Relaxed structures: MgCd3Te4

In MgCd3Te4, one Cd atom in 12 (site 3 of 3) was replaced by V or In. All runs used one cell of 32 atoms, in which the atoms and the lattice relaxed.

MgCd3Te4 (Pm), relaxed in r2SCAN:
{"group": "Pm", "cell": {"a": 7.562, "b": 4.62, "c": 7.992, "beta": 90.01}, "sites": [["Cd", "1a", 0.9992, 0, 0.3344], ["Cd", "1b", 0.5008, 0.5, 0.1658], ["Cd", "1b", 0.9982, 0.5, 0.8321], ["Mg", "1a", 0.5012, 0, 0.6678], ["Te", "1a", 0.1302, 0, 0.6673], ["Te", "1a", 0.6236, 0, 0.337], ["Te", "1b", 0.1244, 0.5, 0.1662], ["Te", "1b", 0.6224, 0.5, 0.8294]]}

V substituting for Cd (site 3 of 3) in MgCd3Te4 (Pm), 1 in 12, spin-polarized, relaxed in r2SCAN:
32
Lattice="-7.5125 0 7.9269 7.5252 0 7.939 -7.5189 9.3053 -0.006" pbc="T T T"
Te -2.867 2.326 1.374
Mg -3.787 4.661 2.628
Te 1.012 0.051 2.651
Cd -7.524 4.64 5.244
Te -2.837 0 5.257
Cd 0.003 0.028 5.312
Te 4.673 0.017 5.281
Cd 0.003 4.625 5.312
Te -2.837 4.652 5.257
Te -6.561 2.326 6.582
Cd -3.709 2.326 6.642
Cd 3.707 2.326 6.632
Cd -11.267 6.98 6.597
Te -6.59 6.963 6.572
Cd -3.748 6.978 6.603
Te 0.863 2.326 6.746
Cd -7.542 2.326 9.243
Cd -7.536 6.866 9.236
Cd -0.017 7.092 9.242
Te -2.66 2.326 9.287
Te -10.367 6.971 9.289
Te -2.848 6.987 9.295
V 0.118 2.326 9.396
Mg -3.689 0.035 10.542
Mg -3.689 4.617 10.542
Te 0.931 4.717 10.491
Te -6.588 9.241 10.485
Te -6.501 4.601 10.578
Mg -3.781 9.297 10.561
Cd 0.001 0.013 13.183
Te -2.839 4.636 13.208
Te -6.584 6.995 14.505

V substituting for Cd (site 3 of 3) in MgCd3Te4 (Pm), 1 in 12, spin-polarized, relaxed in PBEsol:
32
Lattice="-7.4423 0 7.8457 7.4454 0 7.8486 -7.4438 9.2273 -0.0015" pbc="T T T"
Te -2.83 2.307 1.357
Te 1 0.057 2.63
Mg -3.773 4.612 2.604
Te -2.809 0.001 5.216
Te 4.623 0.019 5.241
Cd -7.453 4.591 5.184
Te -2.809 4.613 5.216
Cd 0.003 0.03 5.264
Cd 0.003 4.583 5.264
Te -6.489 2.307 6.513
Cd -11.162 6.923 6.533
Te -6.53 6.898 6.494
Cd -3.718 6.918 6.534
Cd -3.668 2.307 6.575
Cd 3.66 2.307 6.563
Te 0.84 2.307 6.71
Cd -7.467 2.307 9.145
Cd -7.465 6.792 9.133
Cd -0.021 7.048 9.135
Te -2.575 2.307 9.18
Te -10.268 6.904 9.191
Te -2.824 6.937 9.192
V 0.127 2.307 9.291
Te 0.869 4.653 10.344
Te -6.575 9.187 10.342
Mg -3.642 0.039 10.428
Mg -3.642 4.574 10.428
Mg 3.672 0.001 10.452
Te -6.443 4.557 10.475
Cd -0.008 0.023 13.032
Te -2.819 4.595 13.086
Te -6.529 6.943 14.341

In substituting for Cd (site 3 of 3) in MgCd3Te4 (Pm), 1 in 12, spin-polarized, relaxed in r2SCAN:
32
Lattice="-7.5938 0 8.0282 7.5918 0 8.0262 -7.5928 9.2732 0.001" pbc="T T T"
Te -2.881 2.318 1.362
Te 0.964 0 2.656
Mg -3.746 4.652 2.675
Te -2.855 0.005 5.335
Te -2.855 4.632 5.335
Cd -0.011 4.653 5.32
Cd -7.604 9.257 5.321
Te -2.851 9.258 5.314
Cd -7.602 4.661 5.378
Te 0.993 2.318 6.592
Te -6.676 2.318 6.685
Cd -3.829 2.318 6.679
Cd 3.845 2.318 6.67
Cd -11.384 6.957 6.697
Te -6.641 6.975 6.706
Cd -3.791 6.953 6.696
Cd -7.616 2.318 9.37
Te -2.98 2.318 9.399
In 0.004 2.318 9.377
Cd -7.613 6.948 9.369
Te -2.864 6.942 9.39
Te -10.457 6.968 9.391
Cd -0.02 6.962 9.368
Te -6.63 4.636 10.684
Mg -3.825 4.653 10.704
Mg -11.418 9.257 10.705
Mg -3.747 9.258 10.702
Te 1.038 4.721 10.762
Te -6.555 9.189 10.763
Te -2.853 4.652 13.341
Cd -7.603 9.249 13.405
Te -6.642 6.935 14.734

In substituting for Cd (site 3 of 3) in MgCd3Te4 (Pm), 1 in 12, spin-polarized, relaxed in PBEsol:
32
Lattice="-7.5151 0 7.9619 7.5162 0 7.9629 -7.5156 9.1943 -0.0005" pbc="T T T"
Te -2.855 2.299 1.336
Te 0.94 0.004 2.636
Mg -3.712 4.614 2.653
Te -2.826 0.003 5.303
Cd -7.522 4.614 5.345
Te -2.826 4.594 5.303
Cd -0.013 4.621 5.278
Cd -7.528 9.17 5.277
Te -2.82 9.182 5.286
Te 0.975 2.299 6.526
Te -6.598 2.299 6.639
Cd -3.779 2.299 6.628
Cd 3.797 2.299 6.615
Cd -11.268 6.896 6.638
Te -6.571 6.913 6.648
Cd -3.752 6.895 6.638
Cd -7.544 2.299 9.293
Te -2.903 2.299 9.309
In 0.04 2.299 9.296
Te -10.345 6.909 9.298
Cd -7.531 6.882 9.284
Te -2.829 6.882 9.299
Cd -0.016 6.91 9.284
Te -6.575 4.593 10.598
Mg -3.779 4.611 10.618
Mg -11.294 9.181 10.618
Mg -3.712 9.177 10.616
Te 1.004 4.686 10.681
Te -6.511 9.105 10.68
Te -2.819 4.609 13.248
Cd -7.522 9.177 13.307
Te -6.57 6.878 14.61
